Relaxed structures: Li2ZnGeSe4

In Li2ZnGeSe4, a fraction x of the Li atoms was replaced by Na. Every composition used one cell of 16 atoms with 4 of these sites, and the atoms and the lattice relaxed.

Li2ZnGeSe4 (Pc), relaxed in PBEsol (our DFT code):
{"group": "Pc", "cell": {"a": 6.545, "b": 6.845, "c": 10.489, "beta": 128.37}, "sites": [["Ge", "2a", 0.5175, 0.1773, 0.4973], ["Li", "2a", 0.0123, 0.1542, 0.9999], ["Li", "2a", 0.7604, 0.3287, 0.2404], ["Se", "2a", 0.1649, 0.3402, 0.2607], ["Se", "2a", 0.3932, 0.1496, 0.9919], ["Se", "2a", 0.6326, 0.3249, 0.7376], ["Se", "2a", 0.8816, 0.1913, 0.4988], ["Zn", "2a", 0.2716, 0.3194, 0.7501]]}

Li2ZnGeSe4 (Pc), relaxed in optB88-vdW (VASP):
{"group": "Pc", "cell": {"a": 6.648, "b": 6.947, "c": 10.597, "beta": 128.62}, "sites": [["Ge", "2a", 0.5175, 0.1758, 0.4972], ["Li", "2a", 0.0128, 0.1544, 0.999], ["Li", "2a", 0.7622, 0.3297, 0.2413], ["Se", "2a", 0.1603, 0.3381, 0.258], ["Se", "2a", 0.3936, 0.1514, 0.9942], ["Se", "2a", 0.635, 0.3267, 0.7393], ["Se", "2a", 0.8811, 0.1878, 0.4975], ["Zn", "2a", 0.2716, 0.3211, 0.7502]]}

NaLi3Zn2Ge2Se8 (P1), relaxed in r2SCAN (our DFT code):
16
Lattice="6.6229 0.0078 -0.0011 0.0082 6.8724 -0.0018 -6.6163 -0.0099 8.5794" pbc="T T T"
Na 0.047 1.059 0.016
Se 2.599 4.698 1.976
Li 3.416 2.274 2.128
Zn 0.146 4.704 2.18
Se -0.661 2.387 2.378
Se -0.623 5.878 4.186
Ge 0.126 1.252 4.271
Se 2.504 1.33 4.315
Li -3.219 5.795 4.278
Se -0.711 2.28 6.197
Li 0.133 4.655 6.297
Zn -3.167 2.203 6.393
Se -3.951 4.552 6.568
Se -3.716 1.031 8.493
Ge -3.148 5.602 8.542
Se -0.812 5.249 8.575

NaLiZnGeSe4 (Pc), relaxed in optB88-vdW (VASP):
{"group": "Pc", "cell": {"a": 6.78, "b": 7.135, "c": 10.922, "beta": 128.07}, "sites": [["Ge", "2a", 0.5181, 0.1767, 0.4972], ["Li", "2a", 0.0151, 0.154, 0.0043], ["Na", "2a", 0.7538, 0.3292, 0.2362], ["Se", "2a", 0.1963, 0.3491, 0.264], ["Se", "2a", 0.3644, 0.1355, 0.9753], ["Se", "2a", 0.626, 0.2972, 0.7376], ["Se", "2a", 0.8882, 0.1775, 0.5119], ["Zn", "2a", 0.2722, 0.3088, 0.7502]]}

Na3LiZn2Ge2Se8 (P1), relaxed in r2SCAN (our DFT code):
16
Lattice="6.6956 0.0039 -0.0066 0.0042 6.9509 -0.0087 -6.6963 -0.014 9.0886" pbc="T T T"
Na -0.001 1.118 0.061
Se 5.85 5.334 0.113
Se 2.597 4.98 2.031
Na 3.364 2.247 2.252
Zn 0.162 4.83 2.277
Se -0.478 2.451 2.58
Se -0.688 6.001 4.223
Ge 0.129 1.254 4.517
Li -3.256 5.869 4.534
Se 2.494 1.275 4.734
Se -0.76 2.052 6.53
Na 0.041 4.763 6.62
Zn -3.208 2.154 6.789
Se -3.831 4.554 7.02
Se -3.795 0.986 8.852
Ge -3.179 5.655 9.035

Na2ZnGeSe4 (Pc), relaxed in r2SCAN (our DFT code):
{"group": "Pc", "cell": {"a": 6.569, "b": 6.657, "c": 11.685, "beta": 123.83}, "sites": [["Ge", "2a", 0.5302, 0.1842, 0.004], ["Na", "2a", 0.2412, 0.2965, 0.2571], ["Na", "2a", 0.987, 0.1925, 0.4975], ["Se", "2a", 0.1805, 0.2813, 0.7892], ["Se", "2a", 0.4724, 0.1594, 0.5311], ["Se", "2a", 0.6332, 0.3385, 0.212], ["Se", "2a", 0.8613, 0.2338, 0.9797], ["Zn", "2a", 0.775, 0.3078, 0.7526]]}
